Relaxed structures: BaSrBi

Films of BaSrBi were cut with (010) or (100) faces. Each has the bulk's composition, and bare surfaces. Indices refer to the conventional cell of the ordered crystal (Imm2). On the tetragonal axes of the simpler crystal in which Sr and Ba aren't told apart, (010) is of the type {100} and (100) is of the type {100}. The in-plane lattice was held at the bulk's, and all atoms relaxed.

The (010) surface of BaSrBi (Imm2), 10.4 Å film, relaxed in PBEsol (VASP):
24
Lattice="18.3905 0 0 0 5.1309 0 0 0 20.7703" pbc="T T F"
Ba 0.168 0 5.722
Sr 9.16 0 6.481
Ba 14.787 2.565 6.509
Sr 3.641 2.565 6.797
Bi 6.881 2.565 7.054
Bi 11.494 2.565 7.078
Bi 15.897 0 8.547
Bi 2.45 0 8.623
Sr 18.386 2.565 8.567
Sr 12.351 0 9.218
Ba 5.951 0 9.386
Ba 9.176 2.565 9.55
Ba 18.371 0 11.22
Ba 15.147 2.565 11.385
Sr 3.156 2.565 11.552
Bi 11.645 2.565 12.147
Sr 9.191 0 12.203
Bi 6.702 2.565 12.223
Bi 2.298 0 13.693
Bi 16.076 0 13.716
Sr 12.836 0 13.973
Ba 5.592 0 14.261
Sr 18.356 2.565 14.29
Ba 9.363 2.565 15.049
